Relaxed structures: Y

One point defect at a time was put into pure Y: Y vacancy; Y interstitial; H interstitial. The perfect cell has 36 atoms. Its lattice was held, and the atoms relaxed.

A neutral Y vacancy in Y (P63/mmc), 36-atom cell, relaxed in r2SCAN (VASP):
{"group": "P-6m2", "cell": {"a": 11.056, "c": 11.406}, "sites": [["Y", "1b", 0, 0, 0.5], ["Y", "1c", "1/3", "2/3", 0], ["Y", "1d", "1/3", "2/3", 0.5], ["Y", "1e", "2/3", "1/3", 0], ["Y", "1f", "2/3", "1/3", 0.5], ["Y", "6l", 0.3376, 0.0027, 0], ["Y", "6m", 0.0008, 0.3333, 0.5], ["Y", "6n", 0.1104, 0.2208, 0.2514], ["Y", "6n", 0.1105, 0.5552, 0.2478], ["Y", "6n", 0.4461, 0.2231, 0.2507]]}

A neutral Y vacancy in Y (P63/mmc), 36-atom cell, relaxed in PBEsol (VASP):
{"group": "P-6m2", "cell": {"a": 10.781, "c": 11.186}, "sites": [["Y", "1b", 0, 0, 0.5], ["Y", "1c", "1/3", "2/3", 0], ["Y", "1d", "1/3", "2/3", 0.5], ["Y", "1e", "2/3", "1/3", 0], ["Y", "1f", "2/3", "1/3", 0.5], ["Y", "6l", 0.3369, 0.0027, 0], ["Y", "6m", 0.0009, 0.3331, 0.5], ["Y", "6n", 0.1103, 0.2206, 0.2493], ["Y", "6n", 0.1106, 0.5553, 0.2487], ["Y", "6n", 0.4456, 0.2228, 0.2508]]}

A neutral Y interstitial in Y (P63/mmc), 36-atom cell, relaxed in r2SCAN (VASP):
{"group": "P-3m1", "cell": {"a": 11.056, "c": 11.406}, "sites": [["Y", "1b", 0, 0, 0.5], ["Y", "6i", 0.1093, 0.5547, 0.1327], ["Y", "6i", 0.111, 0.222, 0.1232], ["Y", "6i", 0.1161, 0.5581, 0.6244], ["Y", "6i", 0.1301, 0.2603, 0.6411], ["Y", "6i", 0.2188, 0.4376, 0.377], ["Y", "6i", 0.2248, 0.4496, 0.8847]]}

A neutral H interstitial in Y (P63/mmc), 36-atom cell, relaxed in r2SCAN (VASP):
{"group": "P3m1", "cell": {"a": 11.056, "c": 11.406}, "sites": [["H", "1a", 0, 0, 0.5732], ["Y", "1a", 0, 0, 0.3766], ["Y", "1a", 0, 0, 0.8893], ["Y", "1b", "1/3", "2/3", 0.3747], ["Y", "1b", "1/3", "2/3", 0.8768], ["Y", "1c", "2/3", "1/3", 0.3762], ["Y", "1c", "2/3", "1/3", 0.8758], ["Y", "3d", 0.2194, 0.1097, 0.6252], ["Y", "3d", 0.2218, 0.4437, 0.1251], ["Y", "3d", 0.223, 0.446, 0.6261], ["Y", "3d", 0.2247, 0.1124, 0.1281], ["Y", "3d", 0.5554, 0.1107, 0.1257], ["Y", "3d", 0.5557, 0.1113, 0.6265], ["Y", "6e", 0.0002, 0.3338, 0.377], ["Y", "6e", 0.3328, 0.0002, 0.875]]}

A neutral H interstitial in Y (P63/mmc), 36-atom cell, relaxed in PBEsol (VASP):
{"group": "P3m1", "cell": {"a": 10.781, "c": 11.186}, "sites": [["H", "1a", 0, 0, 0.5734], ["Y", "1a", 0, 0, 0.3766], ["Y", "1a", 0, 0, 0.8863], ["Y", "1b", "1/3", "2/3", 0.3755], ["Y", "1b", "1/3", "2/3", 0.8766], ["Y", "1c", "2/3", "1/3", 0.377], ["Y", "1c", "2/3", "1/3", 0.8756], ["Y", "3d", 0.2213, 0.1107, 0.6259], ["Y", "3d", 0.2221, 0.4442, 0.1255], ["Y", "3d", 0.2228, 0.4457, 0.6262], ["Y", "3d", 0.2248, 0.1124, 0.1268], ["Y", "3d", 0.5554, 0.1109, 0.6265], ["Y", "3d", 0.5555, 0.1109, 0.1261], ["Y", "6e", 0, 0.3329, 0.8756], ["Y", "6e", 0.0003, 0.3336, 0.3766]]}
